Relaxed structures: CoNiAl

In CoNiAl, every Co atom was replaced by Cu, Ru or Rh. Each began in the structure of CoNiAl, and the atoms and the lattice relaxed within its symmetry.

CoNiAl (P3m1), spin-polarized, relaxed in LDA (our DFT code):
{"group": "P3m1", "cell": {"a": 2.574, "c": 11.878}, "sites": [["Al", "1b", "1/3", "2/3", 0.6501], ["Al", "1c", "2/3", "1/3", 0.8497], ["Co", "1a", 0, 0, 0.011], ["Co", "1b", "1/3", "2/3", 0.1683], ["Ni", "1a", 0, 0, 0.4924], ["Ni", "1c", "2/3", "1/3", 0.3285]]}

CoNiAl (P3m1), spin-polarized, relaxed in MS-B86bl (VASP) (doubtful):
{"group": "P3m1", "cell": {"a": 2.634, "c": 12.151}, "sites": [["Al", "1b", "1/3", "2/3", 0.6491], ["Al", "1c", "2/3", "1/3", 0.8465], ["Co", "1a", 0, 0, 0.0106], ["Co", "1b", "1/3", "2/3", 0.1711], ["Ni", "1a", 0, 0, 0.4922], ["Ni", "1c", "2/3", "1/3", 0.3305]]}

CuNiAl (P3m1), relaxed in PBEsol (VASP):
{"group": "P3m1", "cell": {"a": 2.638, "c": 12.2}, "sites": [["Al", "1b", "1/3", "2/3", 0.6468], ["Al", "1c", "2/3", "1/3", 0.8419], ["Cu", "1a", 0, 0, 0.0102], ["Cu", "1b", "1/3", "2/3", 0.1745], ["Ni", "1a", 0, 0, 0.4927], ["Ni", "1c", "2/3", "1/3", 0.3339]]}

CuNiAl (P3m1), relaxed in LDA (our DFT code):
{"group": "P3m1", "cell": {"a": 2.607, "c": 12.039}, "sites": [["Al", "1b", "1/3", "2/3", 0.6464], ["Al", "1c", "2/3", "1/3", 0.8427], ["Cu", "1a", 0, 0, 0.0107], ["Cu", "1b", "1/3", "2/3", 0.1743], ["Ni", "1a", 0, 0, 0.4923], ["Ni", "1c", "2/3", "1/3", 0.3335]]}

CuNiAl (P3m1), relaxed in MS-B86bl (VASP):
{"group": "P3m1", "cell": {"a": 2.65, "c": 12.244}, "sites": [["Al", "1b", "1/3", "2/3", 0.6471], ["Al", "1c", "2/3", "1/3", 0.842], ["Cu", "1a", 0, 0, 0.0092], ["Cu", "1b", "1/3", "2/3", 0.1745], ["Ni", "1a", 0, 0, 0.4928], ["Ni", "1c", "2/3", "1/3", 0.3343]]}

CuNiAl (P3m1), relaxed in r2SCAN (our DFT code):
{"group": "P3m1", "cell": {"a": 2.64, "c": 12.204}, "sites": [["Al", "1b", "1/3", "2/3", 0.6476], ["Al", "1c", "2/3", "1/3", 0.8411], ["Cu", "1a", 0, 0, 0.0092], ["Cu", "1b", "1/3", "2/3", 0.1742], ["Ni", "1a", 0, 0, 0.4938], ["Ni", "1c", "2/3", "1/3", 0.3342]]}

CuNiAl (P3m1), relaxed in HSE06 (our DFT code):
{"group": "P3m1", "cell": {"a": 2.67, "c": 12.219}, "sites": [["Al", "1b", "1/3", "2/3", 0.6448], ["Al", "1c", "2/3", "1/3", 0.8391], ["Cu", "1a", 0, 0, 0.0082], ["Cu", "1b", "1/3", "2/3", 0.1756], ["Ni", "1a", 0, 0, 0.496], ["Ni", "1c", "2/3", "1/3", 0.3362]]}

RuNiAl (P3m1), spin-polarized, relaxed in PBEsol (VASP):
{"group": "P3m1", "cell": {"a": 2.692, "c": 12.36}, "sites": [["Al", "1b", "1/3", "2/3", 0.6459], ["Al", "1c", "2/3", "1/3", 0.8366], ["Ni", "1a", 0, 0, 0.4962], ["Ni", "1c", "2/3", "1/3", 0.3404], ["Ru", "1a", 0, 0, 0.0061], ["Ru", "1b", "1/3", "2/3", 0.1748]]}

RuNiAl (P3m1), spin-polarized, relaxed in LDA (our DFT code):
{"group": "P3m1", "cell": {"a": 2.671, "c": 12.231}, "sites": [["Al", "1b", "1/3", "2/3", 0.6448], ["Al", "1c", "2/3", "1/3", 0.8361], ["Ni", "1a", 0, 0, 0.4961], ["Ni", "1c", "2/3", "1/3", 0.3413], ["Ru", "1a", 0, 0, 0.0059], ["Ru", "1b", "1/3", "2/3", 0.1758]]}

RuNiAl (P3m1), spin-polarized, relaxed in MS-B86bl (VASP) (doubtful):
{"group": "P3m1", "cell": {"a": 2.705, "c": 12.428}, "sites": [["Al", "1b", "1/3", "2/3", 0.6464], ["Al", "1c", "2/3", "1/3", 0.8373], ["Ni", "1a", 0, 0, 0.4958], ["Ni", "1c", "2/3", "1/3", 0.3406], ["Ru", "1a", 0, 0, 0.0059], ["Ru", "1b", "1/3", "2/3", 0.1741]]}

RuNiAl (P3m1), spin-polarized, relaxed in r2SCAN (our DFT code) (doubtful):
{"group": "P3m1", "cell": {"a": 2.7, "c": 12.401}, "sites": [["Al", "1b", "1/3", "2/3", 0.647], ["Al", "1c", "2/3", "1/3", 0.8364], ["Ni", "1a", 0, 0, 0.4969], ["Ni", "1c", "2/3", "1/3", 0.3412], ["Ru", "1a", 0, 0, 0.0047], ["Ru", "1b", "1/3", "2/3", 0.1738]]}

RhNiAl (P3m1), spin-polarized, relaxed in PBEsol (VASP):
{"group": "P3m1", "cell": {"a": 2.7, "c": 12.295}, "sites": [["Al", "1b", "1/3", "2/3", 0.6469], ["Al", "1c", "2/3", "1/3", 0.8374], ["Ni", "1a", 0, 0, 0.4966], ["Ni", "1c", "2/3", "1/3", 0.3413], ["Rh", "1a", 0, 0, 0.9987], ["Rh", "1b", "1/3", "2/3", 0.1791]]}

RhNiAl (P3m1), spin-polarized, relaxed in LDA (our DFT code):
{"group": "P3m1", "cell": {"a": 2.677, "c": 12.16}, "sites": [["Al", "1b", "1/3", "2/3", 0.646], ["Al", "1c", "2/3", "1/3", 0.8369], ["Ni", "1a", 0, 0, 0.4964], ["Ni", "1c", "2/3", "1/3", 0.342], ["Rh", "1a", 0, 0, 0.9987], ["Rh", "1b", "1/3", "2/3", 0.1799]]}

RhNiAl (P3m1), spin-polarized, relaxed in MS-B86bl (VASP) (doubtful):
{"group": "P3m1", "cell": {"a": 2.715, "c": 12.407}, "sites": [["Al", "1b", "1/3", "2/3", 0.6474], ["Al", "1c", "2/3", "1/3", 0.838], ["Ni", "1a", 0, 0, 0.4973], ["Ni", "1c", "2/3", "1/3", 0.3415], ["Rh", "1a", 0, 0, 0.9969], ["Rh", "1b", "1/3", "2/3", 0.1788]]}

RhNiAl (P3m1), spin-polarized, relaxed in r2SCAN (our DFT code) (doubtful):
{"group": "P3m1", "cell": {"a": 2.71, "c": 12.375}, "sites": [["Al", "1b", "1/3", "2/3", 0.648], ["Al", "1c", "2/3", "1/3", 0.8373], ["Ni", "1a", 0, 0, 0.498], ["Ni", "1c", "2/3", "1/3", 0.3422], ["Rh", "1a", 0, 0, 0.9947], ["Rh", "1b", "1/3", "2/3", 0.1797]]}

RhNiAl (P3m1), spin-polarized, relaxed in HSE06 (our DFT code) (doubtful):
{"group": "P3m1", "cell": {"a": 2.717, "c": 12.498}, "sites": [["Al", "1b", "1/3", "2/3", 0.6491], ["Al", "1c", "2/3", "1/3", 0.8398], ["Ni", "1a", 0, 0, 0.5015], ["Ni", "1c", "2/3", "1/3", 0.3408], ["Rh", "1a", 0, 0, 0.9921], ["Rh", "1b", "1/3", "2/3", 0.1767]]}

RuNiAl (P3m1), held on the lattice of CoNiAl, relaxed in PBEsol (VASP):
{"group": "P3m1", "cell": {"a": 2.605, "c": 12.029}, "sites": [["Al", "1b", "1/3", "2/3", 0.6479], ["Al", "1c", "2/3", "1/3", 0.8325], ["Ni", "1a", 0, 0, 0.4977], ["Ni", "1c", "2/3", "1/3", 0.3426], ["Ru", "1a", 0, 0, 0.0032], ["Ru", "1b", "1/3", "2/3", 0.176]]}

RuNiAl (P3m1), held on the lattice of CoNiAl, relaxed in LDA (our DFT code):
{"group": "P3m1", "cell": {"a": 2.574, "c": 11.877}, "sites": [["Al", "1b", "1/3", "2/3", 0.6475], ["Al", "1c", "2/3", "1/3", 0.8315], ["Ni", "1a", 0, 0, 0.4982], ["Ni", "1c", "2/3", "1/3", 0.3436], ["Ru", "1a", 0, 0, 0.0025], ["Ru", "1b", "1/3", "2/3", 0.1768]]}

RuNiAl (P3m1), held on the lattice of CoNiAl, relaxed in MS-B86bl (VASP):
{"group": "P3m1", "cell": {"a": 2.634, "c": 12.151}, "sites": [["Al", "1b", "1/3", "2/3", 0.6474], ["Al", "1c", "2/3", "1/3", 0.8338], ["Ni", "1a", 0, 0, 0.4971], ["Ni", "1c", "2/3", "1/3", 0.3419], ["Ru", "1a", 0, 0, 0.004], ["Ru", "1b", "1/3", "2/3", 0.1758]]}

RuNiAl (P3m1), held on the lattice of CoNiAl, relaxed in r2SCAN (our DFT code):
{"group": "P3m1", "cell": {"a": 2.618, "c": 12.117}, "sites": [["Al", "1b", "1/3", "2/3", 0.6479], ["Al", "1c", "2/3", "1/3", 0.8327], ["Ni", "1a", 0, 0, 0.4982], ["Ni", "1c", "2/3", "1/3", 0.3426], ["Ru", "1a", 0, 0, 0.0029], ["Ru", "1b", "1/3", "2/3", 0.1757]]}

RuNiAl (P3m1), held on the lattice of CoNiAl, relaxed in HSE06 (our DFT code):
{"group": "P3m1", "cell": {"a": 2.709, "c": 12.177}, "sites": [["Al", "1b", "1/3", "2/3", 0.6449], ["Al", "1c", "2/3", "1/3", 0.8376], ["Ni", "1a", 0, 0, 0.4983], ["Ni", "1c", "2/3", "1/3", 0.3399], ["Ru", "1a", 0, 0, 0.0051], ["Ru", "1b", "1/3", "2/3", 0.1742]]}
